Monoclinic Hf2TiS3Se2Te from first principles

This crystal was built from Hf3S3Se2Te (Cm; itself made from HfSe2 by substitution) by replacing 33.3% of the Hf by Ti in an ordered pattern.

Method
Structure relaxed by r2SCAN+D3(BJ) in our DFT code. Relaxed separately: rVV10 (our DFT code).

Computing times, on virtual CPUs of a shared AMD EPYC server
Method | k-points | One run
r2SCAN+D3(BJ) (our DFT code) | 8×8×4 | 3.4 min on 1 CPU
rVV10 (our DFT code) | 8×8×4 | 1.8 min on 1 CPU
TM (VASP) | 8×8×4 | not given
r2SCAN+SOC (our DFT code) | 8×8×4 | 5.4 min on 4 CPUs
HSE06+D3(BJ) (VASP) | 5×5×2 | not given
One run is the wall time to compute the 9-atom cell from scratch, at fixed geometry with those k-points, plus any analysis of its bands, orbitals and charges, which differs between methods.

The formation energy's elemental references include the S8 molecule. The density of states is a broadened average over interpolated bands, and can be 20% or more from the value at the Fermi level itself.

Structure
Monoclinic, Cm (No. 8), with a = 14.226 Å, b = 3.632 Å, c = 8.711 Å, β = 107.1°
S 2a (0.8223, 0, 0.868), 2a (0.4806, 0, 0.179), 2a (0.5209, 0, 0.820)
Se 2a (0.1877, 0, 0.119), 2a (0.8578, 0, 0.463)
Te 2a (0.1287, 0, 0.554)
Ti 2a (0.9968, 0, 0.998)
Hf 2a (0.6624, 0, 0.319), 2a (0.3428, 0, 0.678)

Properties
Property | r2SCAN+D3(BJ) | rVV10
Formation energy (eV/atom) | −1.504 | −1.299
Volume per atom (Å³) | 23.90 | 24.38
Bulk modulus (GPa) | n/a | 34
Density of states within 0.4 eV of E_F (states/eV per atom) | 0.28 | 0.34
Shear modulus (GPa) | n/a | 20

It has no band gap in r2SCAN+D3(BJ).

Stability
At 0 K, r2SCAN+D3(BJ) finds no imaginary vibration at the zone centre. Its r2SCAN+D3(BJ) energy of mixing from Hf3S3Se2Te and Ti3S3Se2Te in the Cm structure is +28 meV/atom.